Relaxed structures: Cu2SnP2

In Cu2SnP2, every Cu atom was replaced by Li, Ag or Au. Each began in the structure of Cu2SnP2, and the atoms and the lattice relaxed within its symmetry.

Cu2SnP2 (P-3m1), relaxed in PBEsol (GPAW):
{"group": "P-3m1", "cell": {"a": 3.796, "c": 6.623}, "sites": [["Cu", "2d", "1/3", "2/3", 0.3952], ["P", "2d", "1/3", "2/3", 0.7437], ["Sn", "1a", 0, 0, 0]]}

Li2SnP2 (P-3m1), relaxed in r2SCAN (VASP):
{"group": "P-3m1", "cell": {"a": 3.93, "c": 6.649}, "sites": [["Li", "2d", "1/3", "2/3", 0.3808], ["P", "2d", "1/3", "2/3", 0.774], ["Sn", "1a", 0, 0, 0]]}

Li2SnP2 (P-3m1), relaxed in PBEsol (GPAW):
{"group": "P-3m1", "cell": {"a": 3.905, "c": 6.679}, "sites": [["Li", "2d", "1/3", "2/3", 0.385], ["P", "2d", "1/3", "2/3", 0.775], ["Sn", "1a", 0, 0, 0]]}

Ag2SnP2 (P-3m1), relaxed in PBEsol (GPAW):
{"group": "P-3m1", "cell": {"a": 3.975, "c": 6.973}, "sites": [["Ag", "2d", "1/3", "2/3", 0.3889], ["P", "2d", "1/3", "2/3", 0.7762], ["Sn", "1a", 0, 0, 0]]}

Au2SnP2 (P-3m1), unstable to distortion according to a learned potential, relaxed in PBEsol (GPAW):
{"group": "P-3m1", "cell": {"a": 3.953, "c": 7.135}, "sites": [["Au", "2d", "1/3", "2/3", 0.3801], ["P", "2d", "1/3", "2/3", 0.7723], ["Sn", "1a", 0, 0, 0]]}
